Relaxed structures: In2SnI4

Hydrostatic pressure was applied to In2SnI4. The atoms and the lattice relaxed at each pressure.

In2SnI4 (C2/m), relaxed in MS-B86bl (VASP):
{"group": "C2/m", "cell": {"a": 18.13, "b": 4.676, "c": 9.669, "beta": 121.91}, "sites": [["I", "4i", 0.122, 0, 0.3904], ["I", "4i", 0.1234, 0.5, 0.0012], ["In", "4i", 0.2211, 0.5, 0.6903], ["Sn", "2a", 0, 0, 0]]}

In2SnI4 (C2/m), relaxed in HSE06 (our DFT code):
{"group": "C2/m", "cell": {"a": 17.213, "b": 4.622, "c": 9.46, "beta": 120.02}, "sites": [["I", "4i", 0.1172, 0, 0.3879], ["I", "4i", 0.1301, 0.5, 0.003], ["In", "4i", 0.2135, 0.5, 0.6883], ["Sn", "2a", 0, 0, 0]]}

In2SnI4 (C2/m), at 0.5 GPa, relaxed in PBEsol (our DFT code):
{"group": "C2/m", "cell": {"a": 12.8, "b": 4.631, "c": 10.121, "beta": 121.93}, "sites": [["I", "4i", 0.0828, 0, 0.3531], ["I", "4i", 0.1932, 0.5, 0.1026], ["In", "4i", 0.1481, 0.5, 0.6233], ["Sn", "2a", 0, 0, 0]]}

In2SnI4 (C2/m), at 0.5 GPa, relaxed in r2SCAN (VASP):
{"group": "C2/m", "cell": {"a": 13.401, "b": 4.672, "c": 10.532, "beta": 123.6}, "sites": [["I", "4i", 0.0847, 0, 0.3486], ["I", "4i", 0.1906, 0.5, 0.1011], ["In", "4i", 0.1509, 0.5, 0.6154], ["Sn", "2a", 0, 0, 0]]}

In2SnI4 (C2/m), at 0.5 GPa, relaxed in HSE06 (our DFT code):
{"group": "C2/m", "cell": {"a": 13.496, "b": 4.674, "c": 10.551, "beta": 123.13}, "sites": [["I", "4i", 0.0833, 0, 0.3469], ["I", "4i", 0.188, 0.5, 0.0996], ["In", "4i", 0.1542, 0.5, 0.6175], ["Sn", "2a", 0, 0, 0]]}

In2SnI4 (C2/m), at 0.5 GPa, relaxed in r2SCANh+SOC (our DFT code):
{"group": "C2/m", "cell": {"a": 13.4, "b": 4.676, "c": 10.502, "beta": 123.39}, "sites": [["I", "4i", 0.0853, 0, 0.3492], ["I", "4i", 0.1895, 0.5, 0.0998], ["In", "4i", 0.1516, 0.5, 0.6167], ["Sn", "2a", 0, 0, 0]]}

In2SnI4 (C2/m), at 0.5 GPa, relaxed in LDA (CP2K):
{"group": "C2/m", "cell": {"a": 12.695, "b": 4.568, "c": 10.106, "beta": 122.07}, "sites": [["I", "4i", 0.0829, 0, 0.3527], ["I", "4i", 0.1964, 0.5, 0.1044], ["In", "4i", 0.1471, 0.5, 0.6194], ["Sn", "2a", 0, 0, 0]]}

In2SnI4 (C2/m), at 1 GPa, relaxed in PBEsol (our DFT code):
{"group": "C2/m", "cell": {"a": 12.65, "b": 4.633, "c": 9.978, "beta": 121.54}, "sites": [["I", "4i", 0.0833, 0, 0.3556], ["I", "4i", 0.1933, 0.5, 0.1019], ["In", "4i", 0.1467, 0.5, 0.6267], ["Sn", "2a", 0, 0, 0]]}

In2SnI4 (C2/m), at 1 GPa, relaxed in r2SCAN (VASP):
{"group": "C2/m", "cell": {"a": 13.176, "b": 4.679, "c": 10.299, "beta": 122.8}, "sites": [["I", "4i", 0.0851, 0, 0.3526], ["I", "4i", 0.1902, 0.5, 0.0994], ["In", "4i", 0.149, 0.5, 0.6214], ["Sn", "2a", 0, 0, 0]]}

In2SnI4 (C2/m), at 1 GPa, relaxed in HSE06 (our DFT code):
{"group": "C2/m", "cell": {"a": 13.212, "b": 4.684, "c": 10.26, "beta": 122.04}, "sites": [["I", "4i", 0.0834, 0, 0.3519], ["I", "4i", 0.1875, 0.5, 0.0973], ["In", "4i", 0.1514, 0.5, 0.625], ["Sn", "2a", 0, 0, 0]]}

In2SnI4 (C2/m), at 1 GPa, relaxed in r2SCANh+SOC (our DFT code):
{"group": "C2/m", "cell": {"a": 13.171, "b": 4.686, "c": 10.258, "beta": 122.58}, "sites": [["I", "4i", 0.0857, 0, 0.3534], ["I", "4i", 0.1891, 0.5, 0.098], ["In", "4i", 0.1496, 0.5, 0.6228], ["Sn", "2a", 0, 0, 0]]}

In2SnI4 (C2/m), at 1 GPa, relaxed in LDA (CP2K):
{"group": "C2/m", "cell": {"a": 12.546, "b": 4.587, "c": 9.91, "beta": 121.5}, "sites": [["I", "4i", 0.0843, 0, 0.3567], ["I", "4i", 0.1951, 0.5, 0.102], ["In", "4i", 0.1457, 0.5, 0.625], ["Sn", "2a", 0, 0, 0]]}

In2SnI4 (C2/m), at 1.5 GPa, relaxed in PBEsol (our DFT code):
{"group": "C2/m", "cell": {"a": 12.495, "b": 4.729, "c": 9.487, "beta": 120.63}, "sites": [["I", "4i", 0.0902, 0, 0.3696], ["I", "4i", 0.1864, 0.5, 0.0903], ["In", "4i", 0.1423, 0.5, 0.6459], ["Sn", "2a", 0, 0, 0]]}

In2SnI4 (C2/m), at 1.5 GPa, relaxed in r2SCAN (VASP):
{"group": "C2/m", "cell": {"a": 13.003, "b": 4.692, "c": 10.092, "beta": 122.24}, "sites": [["I", "4i", 0.0861, 0, 0.3565], ["I", "4i", 0.1894, 0.5, 0.0975], ["In", "4i", 0.1472, 0.5, 0.6268], ["Sn", "2a", 0, 0, 0]]}

In2SnI4 (C2/m), at 1.5 GPa, relaxed in HSE06 (our DFT code):
{"group": "C2/m", "cell": {"a": 13.026, "b": 4.716, "c": 9.94, "beta": 121.17}, "sites": [["I", "4i", 0.0858, 0, 0.359], ["I", "4i", 0.1851, 0.5, 0.0922], ["In", "4i", 0.1483, 0.5, 0.6352], ["Sn", "2a", 0, 0, 0]]}

In2SnI4 (C2/m), at 1.5 GPa, relaxed in r2SCANh+SOC (our DFT code):
{"group": "C2/m", "cell": {"a": 12.995, "b": 4.709, "c": 10.012, "beta": 121.94}, "sites": [["I", "4i", 0.0873, 0, 0.3585], ["I", "4i", 0.1878, 0.5, 0.0953], ["In", "4i", 0.1475, 0.5, 0.6298], ["Sn", "2a", 0, 0, 0]]}

In2SnI4 (C2/m), at 1.5 GPa, relaxed in LDA (CP2K):
{"group": "C2/m", "cell": {"a": 12.459, "b": 4.681, "c": 9.452, "beta": 120.73}, "sites": [["I", "4i", 0.0908, 0, 0.3702], ["I", "4i", 0.1878, 0.5, 0.0908], ["In", "4i", 0.1414, 0.5, 0.6434], ["Sn", "2a", 0, 0, 0]]}

In2SnI4 (C2/m), at 2 GPa, relaxed in PBEsol (our DFT code):
{"group": "C2/m", "cell": {"a": 12.399, "b": 4.747, "c": 9.329, "beta": 120.52}, "sites": [["I", "4i", 0.0926, 0, 0.3742], ["I", "4i", 0.1852, 0.5, 0.0879], ["In", "4i", 0.1398, 0.5, 0.6525], ["Sn", "2a", 0, 0, 0]]}

In2SnI4 (C2/m), at 2 GPa, relaxed in r2SCAN (VASP):
{"group": "C2/m", "cell": {"a": 12.869, "b": 4.71, "c": 9.881, "beta": 121.76}, "sites": [["I", "4i", 0.0879, 0, 0.3614], ["I", "4i", 0.1879, 0.5, 0.0947], ["In", "4i", 0.1453, 0.5, 0.6334], ["Sn", "2a", 0, 0, 0]]}

In2SnI4 (C2/m), at 2 GPa, relaxed in MS-B86bl (VASP):
{"group": "C2/m", "cell": {"a": 13.013, "b": 4.679, "c": 10.159, "beta": 122.57}, "sites": [["I", "4i", 0.0843, 0, 0.354], ["I", "4i", 0.1902, 0.5, 0.1008], ["In", "4i", 0.1472, 0.5, 0.6247], ["Sn", "2a", 0, 0, 0]]}

In2SnI4 (C2/m), at 2 GPa, relaxed in HSE06 (our DFT code):
{"group": "C2/m", "cell": {"a": 12.869, "b": 4.733, "c": 9.738, "beta": 120.79}, "sites": [["I", "4i", 0.0876, 0, 0.3637], ["I", "4i", 0.1841, 0.5, 0.09], ["In", "4i", 0.1457, 0.5, 0.6417], ["Sn", "2a", 0, 0, 0]]}

In2SnI4 (C2/m), at 2 GPa, relaxed in r2SCANh+SOC (our DFT code):
{"group": "C2/m", "cell": {"a": 12.847, "b": 4.726, "c": 9.82, "beta": 121.5}, "sites": [["I", "4i", 0.0886, 0, 0.3627], ["I", "4i", 0.1866, 0.5, 0.0934], ["In", "4i", 0.1456, 0.5, 0.6357], ["Sn", "2a", 0, 0, 0]]}

In2SnI4 (C2/m), at 2 GPa, relaxed in LDA (CP2K):
{"group": "C2/m", "cell": {"a": 12.369, "b": 4.699, "c": 9.29, "beta": 120.52}, "sites": [["I", "4i", 0.0929, 0, 0.3745], ["I", "4i", 0.1863, 0.5, 0.0883], ["In", "4i", 0.1388, 0.5, 0.65], ["Sn", "2a", 0, 0, 0]]}
